Relaxed structures: Sn2SeTe

In Sn2SeTe, every Sn atom was replaced by Zn or Ge. Each began in the structure of Sn2SeTe, and the atoms and the lattice relaxed within its symmetry.

Sn2SeTe (R-3m), relaxed in r2SCAN (our DFT code):
{"group": "R-3m", "cell": {"a": 4.384, "c": 42.795}, "sites": [["Se", "6c", 0, 0, 0.1275], ["Sn", "3a", 0, 0, 0], ["Sn", "3b", 0, 0, 0.5], ["Sn", "6c", 0, 0, 0.2446], ["Te", "6c", 0, 0, 0.3777]]}

Sn2SeTe (R-3m), relaxed in r2SCAN0 (our DFT code):
{"group": "R-3m", "cell": {"a": 4.38, "c": 42.713}, "sites": [["Se", "6c", 0, 0, 0.1273], ["Sn", "3a", 0, 0, 0], ["Sn", "3b", 0, 0, 0.5], ["Sn", "6c", 0, 0, 0.2447], ["Te", "6c", 0, 0, 0.3775]]}

Zn2SeTe (R-3m), unstable to distortion according to a learned potential, relaxed in r2SCAN (our DFT code):
{"group": "R-3m", "cell": {"a": 3.882, "c": 38.789}, "sites": [["Se", "6c", 0, 0, 0.1275], ["Te", "6c", 0, 0, 0.3774], ["Zn", "3a", 0, 0, 0], ["Zn", "3b", 0, 0, 0.5], ["Zn", "6c", 0, 0, 0.2431]]}

Zn2SeTe (R-3m), unstable to distortion according to a learned potential, relaxed in PBEsol (our DFT code):
{"group": "R-3m", "cell": {"a": 3.831, "c": 38.607}, "sites": [["Se", "6c", 0, 0, 0.1275], ["Te", "6c", 0, 0, 0.3774], ["Zn", "3a", 0, 0, 0], ["Zn", "3b", 0, 0, 0.5], ["Zn", "6c", 0, 0, 0.2427]]}

Zn2SeTe (R-3m), unstable to distortion according to a learned potential, relaxed in HSE06 (our DFT code):
{"group": "R-3m", "cell": {"a": 3.891, "c": 38.881}, "sites": [["Se", "6c", 0, 0, 0.1275], ["Te", "6c", 0, 0, 0.3773], ["Zn", "3a", 0, 0, 0], ["Zn", "3b", 0, 0, 0.5], ["Zn", "6c", 0, 0, 0.2434]]}

Zn2SeTe (R-3m), unstable to distortion according to a learned potential, relaxed in LDA (CP2K):
{"group": "R-3m", "cell": {"a": 3.812, "c": 38.308}, "sites": [["Se", "6c", 0, 0, 0.1276], ["Te", "6c", 0, 0, 0.3774], ["Zn", "3a", 0, 0, 0], ["Zn", "3b", 0, 0, 0.5], ["Zn", "6c", 0, 0, 0.2425]]}

Ge2SeTe (R-3m), unstable to distortion according to a learned potential, relaxed in r2SCAN (our DFT code):
{"group": "R-3m", "cell": {"a": 4.102, "c": 40.063}, "sites": [["Ge", "3a", 0, 0, 0], ["Ge", "3b", 0, 0, 0.5], ["Ge", "6c", 0, 0, 0.2449], ["Se", "6c", 0, 0, 0.1275], ["Te", "6c", 0, 0, 0.3776]]}

Ge2SeTe (R-3m), unstable to distortion according to a learned potential, relaxed in PBEsol (our DFT code):
{"group": "R-3m", "cell": {"a": 4.058, "c": 39.621}, "sites": [["Ge", "3a", 0, 0, 0], ["Ge", "3b", 0, 0, 0.5], ["Ge", "6c", 0, 0, 0.2445], ["Se", "6c", 0, 0, 0.1276], ["Te", "6c", 0, 0, 0.3778]]}

Ge2SeTe (R-3m), unstable to distortion according to a learned potential, relaxed in r2SCAN0 (our DFT code):
{"group": "R-3m", "cell": {"a": 4.091, "c": 39.935}, "sites": [["Ge", "3a", 0, 0, 0], ["Ge", "3b", 0, 0, 0.5], ["Ge", "6c", 0, 0, 0.2449], ["Se", "6c", 0, 0, 0.1274], ["Te", "6c", 0, 0, 0.3776]]}

Ge2SeTe (R-3m), unstable to distortion according to a learned potential, relaxed in HSE06 (our DFT code):
{"group": "R-3m", "cell": {"a": 4.096, "c": 40.023}, "sites": [["Ge", "3a", 0, 0, 0], ["Ge", "3b", 0, 0, 0.5], ["Ge", "6c", 0, 0, 0.2448], ["Se", "6c", 0, 0, 0.1275], ["Te", "6c", 0, 0, 0.3776]]}

Ge2SeTe (R-3m), unstable to distortion according to a learned potential, relaxed in LDA (CP2K):
{"group": "R-3m", "cell": {"a": 4.035, "c": 39.417}, "sites": [["Ge", "3a", 0, 0, 0], ["Ge", "3b", 0, 0, 0.5], ["Ge", "6c", 0, 0, 0.2443], ["Se", "6c", 0, 0, 0.1277], ["Te", "6c", 0, 0, 0.3779]]}

Zn2SeTe (R-3m), held on the lattice of Sn2SeTe, relaxed in r2SCAN (our DFT code):
{"group": "R-3m", "cell": {"a": 4.383, "c": 42.811}, "sites": [["Se", "6c", 0, 0, 0.1142], ["Te", "6c", 0, 0, 0.3665], ["Zn", "3a", 0, 0, 0], ["Zn", "3b", 0, 0, 0.5], ["Zn", "6c", 0, 0, 0.2297]]}

Zn2SeTe (R-3m), held on the lattice of Sn2SeTe, relaxed in PBEsol (our DFT code):
{"group": "R-3m", "cell": {"a": 4.329, "c": 42.265}, "sites": [["Se", "6c", 0, 0, 0.1233], ["Te", "6c", 0, 0, 0.3693], ["Zn", "3a", 0, 0, 0], ["Zn", "3b", 0, 0, 0.5], ["Zn", "6c", 0, 0, 0.2299]]}

Zn2SeTe (R-3m), held on the lattice of Sn2SeTe, relaxed in HSE06 (our DFT code):
{"group": "R-3m", "cell": {"a": 4.376, "c": 42.756}, "sites": [["Se", "6c", 0, 0, 0.1101], ["Te", "6c", 0, 0, 0.3657], ["Zn", "3a", 0, 0, 0], ["Zn", "3b", 0, 0, 0.5], ["Zn", "6c", 0, 0, 0.2341]]}

Zn2SeTe (R-3m), held on the lattice of Sn2SeTe, relaxed in LDA (CP2K):
{"group": "R-3m", "cell": {"a": 4.298, "c": 41.989}, "sites": [["Se", "6c", 0, 0, 0.1219], ["Te", "6c", 0, 0, 0.3692], ["Zn", "3a", 0, 0, 0], ["Zn", "3b", 0, 0, 0.5], ["Zn", "6c", 0, 0, 0.2296]]}
